Relaxed structures: Ag2Cu3Al8

One point defect at a time was put into Ag2Cu3Al8: Al vacancy (10-fold site); Al vacancy (11-fold site); Ag-on-Cu antisite (14-fold site). The perfect cell has 26 atoms. Its lattice was held, and the atoms relaxed.

Ag2Cu3Al8 (Cmmm), relaxed in r2SCAN+rVV10:
{"group": "Cmmm", "cell": {"a": 8.279, "b": 12.092, "c": 4.149}, "sites": [["Ag", "4i", 0, 0.2512, 0], ["Al", "4j", 0, 0.1247, 0.5], ["Al", "4j", 0, 0.3836, 0.5], ["Al", "8p", 0.2434, 0.3804, 0], ["Cu", "2a", 0, 0, 0], ["Cu", "4h", 0.2492, 0, 0.5]]}

A neutral Al vacancy (10-fold site) in Ag2Cu3Al8 (Cmmm), 26-atom cell, relaxed in r2SCAN:
25
Lattice="0 0 8.3135 8.2982 0 0 4.1491 6.0621 -4.1568" pbc="T T T"
Al 4.149 4.489 -2.078
Ag 8.298 3.078 -0.073
Cu 0 0.001 0.045
Al 2.124 1.444 -0.006
Al 6.174 1.444 -0.006
Ag 4.149 2.995 0.046
Al 6.289 4.639 -0.045
Al 10.307 4.639 -0.045
Cu 1.941 0.045 2.078
Cu 6.357 0.045 2.078
Al 4.149 1.196 2.078
Al 8.298 1.62 2.078
Al 4.149 4.583 2.078
Al 8.298 4.64 2.078
Cu 6.232 6.049 2.078
Cu 10.364 6.049 2.078
Cu 0 0.001 4.111
Ag 4.149 2.995 4.111
Al 2.124 1.444 4.163
Al 6.174 1.444 4.163
Ag 8.298 3.078 4.23
Al 6.289 4.639 4.202
Al 10.307 4.639 4.202
Al 4.149 1.411 6.235
Al 8.298 1.452 6.235

A neutral Al vacancy (10-fold site) in Ag2Cu3Al8 (Cmmm), 26-atom cell, relaxed in PBEsol:
25
Lattice="0 0 8.3009 8.2781 0 0 4.139 6.0506 -4.1505" pbc="T T T"
Cu 4.139 6.047 -4.101
Al 4.139 4.458 -2.075
Ag 8.278 3.076 -0.081
Al 6.282 4.63 -0.055
Al 10.274 4.63 -0.055
Al 2.116 1.449 -0.005
Al 6.162 1.449 -0.005
Cu 4.139 6.047 -0.049
Ag 4.139 2.988 0.055
Cu 1.917 0.046 2.075
Cu 6.361 0.046 2.075
Al 4.139 1.16 2.075
Al 8.278 1.641 2.075
Al 4.139 4.565 2.075
Al 8.278 4.629 2.075
Cu 6.21 6.038 2.075
Cu 10.347 6.038 2.075
Ag 4.139 2.988 4.096
Al 2.116 1.449 4.156
Al 6.162 1.449 4.156
Ag 8.278 3.076 4.232
Al 6.282 4.63 4.206
Al 10.274 4.63 4.206
Al 4.139 1.41 6.226
Al 8.278 1.461 6.226

A neutral Al vacancy (10-fold site) in Ag2Cu3Al8 (Cmmm), 26-atom cell, relaxed in r2SCAN+rVV10:
25
Lattice="0 0 8.2981 8.2793 0 0 4.1396 6.0462 -4.149" pbc="T T T"
Al 4.14 4.472 -2.075
Ag 8.279 3.07 -0.078
Cu 0 0 0.046
Al 2.119 1.442 -0.006
Al 6.16 1.442 -0.006
Ag 4.14 2.988 0.048
Al 6.277 4.626 -0.049
Al 10.281 4.626 -0.049
Cu 1.933 0.046 2.075
Cu 6.346 0.046 2.075
Al 4.14 1.188 2.075
Al 8.279 1.622 2.075
Al 4.14 4.568 2.075
Al 8.279 4.625 2.075
Cu 6.216 6.032 2.075
Cu 10.343 6.032 2.075
Cu 0 0 4.103
Ag 4.14 2.988 4.101
Al 2.119 1.442 4.155
Al 6.16 1.442 4.155
Ag 8.279 3.07 4.227
Al 6.277 4.626 4.198
Al 10.281 4.626 4.198
Al 4.14 1.408 6.224
Al 8.279 1.45 6.224

A neutral Al vacancy (11-fold site) in Ag2Cu3Al8 (Cmmm), 26-atom cell, relaxed in r2SCAN:
25
Lattice="0 0 8.3135 8.2982 0 0 4.1491 6.0621 -4.1568" pbc="T T T"
Al 4.15 4.702 -2.199
Al 8.452 4.723 -2.131
Al 2.163 1.433 0
Al 6.311 1.39 0
Ag 4.229 3.097 0
Ag 8.392 3.085 0
Al 6.384 4.663 0
Al 10.381 4.696 0
Al 8.403 1.494 2.021
Cu 2.161 0.018 2.07
Cu 6.307 0.116 2.129
Al 4.213 1.464 2.074
Al 8.452 4.723 2.131
Al 4.15 4.702 2.199
Cu 0.079 0.009 4.157
Al 2.215 1.452 4.157
Al 6.253 1.538 4.157
Ag 4.189 3.07 4.157
Ag 8.427 3.081 4.157
Al 6.305 4.673 4.157
Cu 10.481 4.85 4.157
Cu 2.161 0.018 6.244
Cu 6.307 0.116 6.184
Al 4.213 1.464 6.239
Al 8.403 1.494 6.292

A neutral Al vacancy (11-fold site) in Ag2Cu3Al8 (Cmmm), 26-atom cell, relaxed in PBEsol:
25
Lattice="0 0 8.3009 8.2781 0 0 4.139 6.0506 -4.1505" pbc="T T T"
Al 4.129 4.692 -2.207
Al 8.443 4.709 -2.141
Al 2.163 1.43 0
Al 6.292 1.39 0
Ag 4.217 3.103 0
Ag 8.375 3.078 0
Al 6.374 4.645 0
Al 10.349 4.689 0
Al 8.385 1.498 2.019
Cu 2.154 0.011 2.068
Cu 6.293 0.122 2.129
Al 4.201 1.468 2.067
Al 8.443 4.709 2.141
Al 4.129 4.692 2.207
Cu 0.079 0 4.15
Al 2.21 1.452 4.15
Al 6.238 1.548 4.15
Ag 4.172 3.062 4.15
Ag 8.412 3.067 4.15
Al 6.292 4.652 4.15
Cu 10.45 4.838 4.15
Cu 2.154 0.011 6.233
Cu 6.293 0.122 6.171
Al 4.201 1.468 6.234
Al 8.385 1.498 6.282

A neutral Al vacancy (11-fold site) in Ag2Cu3Al8 (Cmmm), 26-atom cell, relaxed in r2SCAN+rVV10:
25
Lattice="0 0 8.2981 8.2793 0 0 4.1396 6.0462 -4.149" pbc="T T T"
Al 4.14 4.688 -2.195
Al 8.433 4.708 -2.129
Al 2.16 1.432 0
Al 6.296 1.387 0
Ag 4.22 3.093 0
Ag 8.372 3.076 0
Al 6.37 4.65 0
Al 10.355 4.683 0
Al 8.384 1.492 2.017
Cu 2.155 0.018 2.067
Cu 6.292 0.115 2.125
Al 4.204 1.463 2.069
Al 8.433 4.708 2.129
Al 4.14 4.688 2.195
Cu 0.077 0.01 4.149
Al 2.212 1.451 4.149
Al 6.238 1.536 4.149
Ag 4.179 3.063 4.149
Ag 8.411 3.071 4.149
Al 6.291 4.659 4.149
Cu 10.455 4.832 4.149
Cu 2.155 0.018 6.231
Cu 6.292 0.115 6.173
Al 4.204 1.463 6.229
Al 8.384 1.492 6.281

A neutral Ag-on-Cu antisite (14-fold site) in Ag2Cu3Al8 (Cmmm), 26-atom cell, relaxed in r2SCAN:
{"group": "Immm", "cell": {"a": 8.298, "b": 8.314, "c": 12.124}, "sites": [["Ag", "2a", 0, 0, 0], ["Ag", "4i", 0, 0, 0.2506], ["Ag", "4j", 0, 0.5, 0.2524], ["Al", "8l", 0, 0.2483, 0.3836], ["Al", "8l", 0, 0.2557, 0.1283], ["Al", "8m", 0.2376, 0.5, 0.3789], ["Al", "8m", 0.2435, 0, 0.3798], ["Cu", "2d", 0, 0.5, 0], ["Cu", "8n", 0.2498, 0.248, 0.5]]}

A neutral Ag-on-Cu antisite (14-fold site) in Ag2Cu3Al8 (Cmmm), 26-atom cell, relaxed in PBEsol:
{"group": "Immm", "cell": {"a": 8.278, "b": 8.301, "c": 12.101}, "sites": [["Ag", "2a", 0, 0, 0], ["Ag", "4i", 0, 0, 0.2502], ["Ag", "4j", 0, 0.5, 0.2525], ["Al", "8l", 0, 0.2481, 0.3837], ["Al", "8l", 0, 0.2557, 0.1289], ["Al", "8m", 0.2375, 0.5, 0.3789], ["Al", "8m", 0.2433, 0, 0.3794], ["Cu", "2d", 0, 0.5, 0], ["Cu", "8n", 0.2491, 0.2522, 0]]}

A neutral Ag-on-Cu antisite (14-fold site) in Ag2Cu3Al8 (Cmmm), 26-atom cell, relaxed in r2SCAN+rVV10:
{"group": "Immm", "cell": {"a": 8.279, "b": 8.298, "c": 12.092}, "sites": [["Ag", "2a", 0, 0, 0], ["Ag", "4i", 0, 0, 0.2506], ["Ag", "4j", 0, 0.5, 0.2522], ["Al", "8l", 0, 0.2484, 0.3836], ["Al", "8l", 0, 0.2556, 0.1285], ["Al", "8m", 0.2377, 0.5, 0.3787], ["Al", "8m", 0.2434, 0, 0.3797], ["Cu", "2d", 0, 0.5, 0], ["Cu", "8n", 0.2499, 0.2519, 0]]}
